Relaxed structures: FePd2Ni4

Films of FePd2Ni4 with (100) faces were cut to different thicknesses. Each has the bulk's composition, and bare surfaces. Indices refer to the conventional cell of the ordered crystal (C2/m). The in-plane lattice was held at the bulk's, and all atoms relaxed.

The (100) surface of FePd2Ni4 (C2/m), 4.2 Å film, spin-polarized, relaxed in PBEsol (VASP):
7
Lattice="2.5923 0 0 0 7.5469 0 0 0 16.6869" pbc="T T F"
Pd 0 4.716 6.551
Ni 1.296 6.853 7.226
Ni 0 1.316 7.822
Fe 1.296 3.45 8.343
Ni 0 5.585 8.865
Ni 1.296 0.048 9.461
Pd 0 2.185 10.136

The (100) surface of FePd2Ni4 (C2/m), 8.5 Å film, spin-polarized, relaxed in PBEsol (VASP):
14
Lattice="2.5923 0 0 0 7.5469 0 0 0 20.9245" pbc="T T F"
Pd 0 4.776 6.553
Ni 1.296 6.888 7.276
Ni 0 1.3 7.821
Fe 1.296 3.421 8.283
Ni 0 5.621 8.891
Ni 1.296 0.061 9.59
Pd 0 2.157 10.183
Pd 1.296 4.421 10.742
Ni 0 6.517 11.334
Ni 1.296 0.957 12.033
Fe 0 3.157 12.642
Ni 1.296 5.278 13.103
Ni 0 7.237 13.648
Pd 1.296 1.802 14.371

The (100) surface of FePd2Ni4 (C2/m), 12.7 Å film, spin-polarized, relaxed in PBEsol (VASP):
21
Lattice="2.5923 0 0 0 7.5469 0 0 0 25.1622" pbc="T T F"
Pd 0 4.768 6.549
Ni 1.296 6.889 7.268
Ni 0 1.296 7.818
Fe 1.296 3.413 8.282
Ni 0 5.62 8.874
Ni 1.296 0.05 9.586
Pd 0 2.155 10.183
Pd 1.296 4.449 10.738
Ni 0 6.544 11.372
Ni 1.296 0.939 12.045
Fe 0 3.128 12.581
Ni 1.296 5.316 13.117
Ni 0 7.258 13.79
Pd 1.296 1.806 14.424
Pd 0 4.101 14.979
Ni 1.296 6.205 15.576
Ni 0 0.635 16.288
Fe 1.296 2.842 16.88
Ni 0 4.959 17.344
Ni 1.296 6.913 17.894
Pd 0 1.487 18.613
